Relaxed structures: Ca2Ge

One point defect at a time was put into strained Ca2Ge: Ca vacancy; Ge interstitial. The perfect cell has 24 atoms. Its lattice was held, and the atoms relaxed.

Ca2Ge (I4/mmm), under +1.5% of biaxial strain in the (001) plane, relaxed in PBE (Quantum ESPRESSO):
{"group": "I4/mmm", "cell": {"a": 5.174, "c": 7.17}, "sites": [["Ca", "4d", 0, 0.5, 0.25], ["Ge", "2a", 0, 0, 0]]}

A neutral Ca vacancy in Ca2Ge (I4/mmm), under +1.5% of biaxial strain in the (001) plane, 24-atom cell, spin-polarized, relaxed in PBE (Quantum ESPRESSO):
{"group": "I-4m2", "cell": {"a": 10.348, "c": 14.34}, "sites": [["Ca", "2a", 0, 0, 0], ["Ca", "2b", 0, 0, 0.5], ["Ca", "2d", 0, 0.5, 0.75], ["Ca", "4e", 0, 0, 0.2476], ["Ca", "4f", 0, 0.5, 0.0141], ["Ca", "8g", 0.2476, 0.2476, 0], ["Ca", "8h", 0.2395, 0.2605, 0.25], ["Ge", "8i", 0, 0.2407, 0.3792], ["Ge", "8i", 0, 0.2499, 0.8756]]}

A neutral Ge interstitial in Ca2Ge (I4/mmm), under +1.5% of biaxial strain in the (001) plane, 24-atom cell, spin-polarized, relaxed in PBE (Quantum ESPRESSO):
{"group": "I4/mmm", "cell": {"a": 10.348, "c": 14.34}, "sites": [["Ca", "16n", 0, 0.2504, 0.3739], ["Ca", "16n", 0, 0.2513, 0.1237], ["Ge", "2a", 0, 0, 0], ["Ge", "4d", 0, 0.5, 0.25], ["Ge", "4e", 0, 0, 0.246], ["Ge", "8h", 0.2467, 0.2467, 0.5]]}
